Relaxed structures: Ti4InAlN2

One point defect at a time was put into Ti4InAlN2: Ti vacancy (site 1 of 2); In-on-Ti antisite (site 1 of 2); Al interstitial. The perfect cell has 32 atoms. Its lattice was held, and the atoms relaxed.

Ti4InAlN2 (P-6m2), relaxed in PBE (VASP):
{"group": "P-6m2", "cell": {"a": 3.043, "c": 13.856}, "sites": [["Al", "1c", "1/3", "2/3", 0], ["In", "1b", 0, 0, 0.5], ["N", "2i", "2/3", "1/3", 0.2442], ["Ti", "2g", 0, 0, 0.1609], ["Ti", "2h", "1/3", "2/3", 0.3254]]}

A neutral Ti vacancy (site 1 of 2) in Ti4InAlN2 (P-6m2), 32-atom cell, relaxed in PBE (VASP):
{"group": "P3m1", "cell": {"a": 6.087, "c": 13.856}, "sites": [["Al", "1a", 0, 0, 0.9978], ["Al", "3d", 0.0076, 0.5038, 0.9976], ["In", "1b", "1/3", "2/3", 0.5022], ["In", "3d", 0.3358, 0.1679, 0.501], ["N", "1c", "2/3", "1/3", 0.245], ["N", "1c", "2/3", "1/3", 0.7587], ["N", "3d", 0.1599, 0.3197, 0.7528], ["N", "3d", 0.1665, 0.333, 0.2441], ["Ti", "1a", 0, 0, 0.3263], ["Ti", "1a", 0, 0, 0.6707], ["Ti", "1b", "1/3", "2/3", 0.1616], ["Ti", "3d", 0.0003, 0.5002, 0.3259], ["Ti", "3d", 0.0075, 0.5038, 0.6804], ["Ti", "3d", 0.3292, 0.1646, 0.8362], ["Ti", "3d", 0.3337, 0.1669, 0.1616]]}

A neutral In-on-Ti antisite (site 1 of 2) in Ti4InAlN2 (P-6m2), 32-atom cell, relaxed in PBE (VASP):
{"group": "P3m1", "cell": {"a": 6.087, "c": 13.856}, "sites": [["Al", "1a", 0, 0, 0.9989], ["Al", "3d", 0.5138, 0.0276, 0.0072], ["In", "1b", "1/3", "2/3", 0.4992], ["In", "1b", "1/3", "2/3", 0.8704], ["In", "3d", 0.3346, 0.1673, 0.4982], ["N", "1c", "2/3", "1/3", 0.2467], ["N", "1c", "2/3", "1/3", 0.7531], ["N", "3d", 0.1619, 0.3239, 0.7466], ["N", "3d", 0.1669, 0.3337, 0.2451], ["Ti", "1a", 0, 0, 0.3263], ["Ti", "1a", 0, 0, 0.6685], ["Ti", "1b", "1/3", "2/3", 0.1609], ["Ti", "3d", 0.0004, 0.5002, 0.6727], ["Ti", "3d", 0.0007, 0.5003, 0.326], ["Ti", "3d", 0.3314, 0.1657, 0.1629], ["Ti", "3d", 0.3314, 0.1657, 0.8334]]}

A neutral Al interstitial in Ti4InAlN2 (P-6m2), 32-atom cell, relaxed in PBE (VASP):
{"group": "P-6", "cell": {"a": 6.087, "c": 13.856}, "sites": [["Al", "1a", 0, 0, 0], ["Al", "1c", "1/3", "2/3", 0], ["Al", "3j", 0.4325, 0.3274, 0], ["In", "1f", "2/3", "1/3", 0.5], ["In", "3k", 0.1663, 0.8324, 0.5], ["N", "2g", 0, 0, 0.2459], ["N", "6l", 0.0032, 0.5039, 0.2461], ["Ti", "2h", "1/3", "2/3", 0.3251], ["Ti", "2i", "2/3", "1/3", 0.1691], ["Ti", "6l", 0.1587, 0.3328, 0.1578], ["Ti", "6l", 0.3311, 0.1654, 0.3264]]}
